Ho2Mn12P7 (P-6)

The starting structure is Materials Project mp-1192228.

VASP relaxed the atoms and the lattice in PBE, with PBE PAW potentials (P, Mn_pv, Ho_3), a 520 eV cutoff, Gaussian smearing of 0.1 eV and 3×3×7 k-points along the computed cell's own vectors. The spins are collinear and spin–orbit coupling is left out, so no moment has an orbital part. An atom's moment is the part within a sphere round it, so the atoms' moments needn't add up to the cell's. In a test, such moments on V to Ni lay typically 0.2 to 0.4 μB from measured ordered moments. In a test, a search of spin orders like the one below ended with antiparallel spins for three in four known antiferromagnets, and with parallel ones for seven in eight ferromagnets.

Computing times, on virtual CPUs of a shared Intel Xeon server
Method | k-points | Work | Runs | Total CPU time
PBE (VASP) | 3×3×7 | 1 cell of 21 atoms, relaxed | 6 | 3.4 h
A total includes any relaxation, mostly from another method's geometry, and further runs for band edges, spin states, other properties or references, whose cells and meshes can differ.

The 4f electrons of Ho are frozen in the core, as in Ho³⁺, so no computed moment includes theirs. By Hund's rules the free ion has 10 μB, from spin and orbit together, and a crystal's field can lower that. The PBE formation energy is against the pure elements, each relaxed by the same method, and has no fitted corrections. In a test on known compounds, such values lay typically 0.05 eV per atom from measured enthalpies, and over 0.18 in one case of ten. It doesn't show whether the crystal is stable against other compounds.

The crystal is hexagonal (P-6). Its 21-atom cell in POSCAR format:
Ho2Mn12P7
1.0
9.2719 0 0
-4.6359 8.0297 0
0 0 3.5918
P Mn Ho
7 12 2
Direct
0.2916 0.4119 0
0.5881 0.8797 0
0.1203 0.7084 0
0.4082 0.1285 0.5
0.8715 0.2797 0.5
0.7203 0.5918 0.5
0 0 0
0.0485 0.424 0
0.576 0.6245 0
0.3755 0.9515 0
0.2761 0.1573 0
0.8427 0.1188 0
0.8812 0.7239 0
0.4381 0.394 0.5
0.606 0.0442 0.5
0.9558 0.5619 0.5
0.1034 0.2281 0.5
0.7719 0.8753 0.5
0.1247 0.8966 0.5
0.6667 0.3333 0
0.3333 0.6667 0.5

Spin moments in μB, without the 4f electrons of Ho, in the same order of atoms:
PBE: −0.06 −0.06 −0.06 −0.04 −0.04 −0.04 −0.03 1.52 1.52 1.52 −0.41 −0.41 −0.41 1.76 1.76 1.76 2.54 2.54 2.54 −0.08 −0.10

Property | Method and value
Net spin moment of the 21-atom cell, without the 4f electrons of Ho | PBE gives 15.94 μB
Formation energy | PBE gives −0.713 eV/atom
Volume | PBE gives 12.73 Å³ per atom

In PBE the state given has antiparallel spins that don't cancel, and no gap or one of under 0.1 eV. Its spins started with sizes of 4 μB on Mn. The crystal was first relaxed from a start with parallel spins, and two other patterns of signs were then tried at that geometry. The first state is the one given. The nearest other had antiparallel spins that don't cancel, with a net moment of 12.18 μB for this cell, and lay 10 meV per atom of Mn above it. An order that wasn't tried may lie lower. The relaxation kept the symmetry of the atoms and their starting spins. Any distortions of under 0.02 Å were then averaged out.